Relaxed structures: MgGePb2N4

The Mg and Pb atoms of MgGePb2N4 were arranged in different patterns on the sites that they share. All patterns used one cell of 16 atoms with 6 of these sites, and the atoms and the lattice relaxed.

MgGePb2N4 (C2), relaxed in PBEsol (Quantum ESPRESSO):
{"group": "C2", "cell": {"a": 7.294, "b": 9.091, "c": 5.17, "beta": 134.82}, "sites": [["Ge", "2a", 0, 0, 0], ["Mg", "2b", 0, 0.25, 0.5], ["N", "4c", 0.1966, 0.1269, 0.9854], ["N", "4c", 0.2104, 0.8737, 0.4059], ["Pb", "2a", 0, 0.4989, 0], ["Pb", "2b", 0, 0.7499, 0.5]]}

MgGePb2N4 (C2), relaxed in optB88-vdW (CP2K):
{"group": "C2", "cell": {"a": 7.477, "b": 9.237, "c": 5.303, "beta": 134.77}, "sites": [["Ge", "2a", 0, 0.9998, 0], ["Mg", "2b", 0, 0.251, 0.5], ["N", "4c", 0.1927, 0.1264, 0.9805], ["N", "4c", 0.2109, 0.8743, 0.4025], ["Pb", "2a", 0, 0.4984, 0], ["Pb", "2b", 0, 0.7495, 0.5]]}

MgGePb2N4 (Fmm2), relaxed in PBEsol (Quantum ESPRESSO):
{"group": "Fmm2", "cell": {"a": 7.105, "b": 7.116, "c": 9.784}, "sites": [["Ge", "4a", 0, 0, 0.008], ["Mg", "4a", 0, 0, 0.508], ["N", "8c", 0, 0.2268, 0.9065], ["N", "8d", 0.2269, 0, 0.1097], ["Pb", "8b", 0.25, 0.25, 0.2579]]}

MgGePb2N4 (Ama2), relaxed in optB88-vdW (CP2K):
{"group": "Ama2", "cell": {"a": 7.685, "b": 7.219, "c": 9.431}, "sites": [["Ge", "4b", 0.25, 0.2608, 0.751], ["Mg", "4a", 0, 0, 0.4927], ["N", "4b", 0.25, 0.0389, 0.8703], ["N", "4b", 0.25, 0.4586, 0.882], ["N", "8c", 0.0514, 0.2371, 0.6302], ["Pb", "4a", 0, 0, 0.0032], ["Pb", "4b", 0.25, 0.248, 0.2404]]}
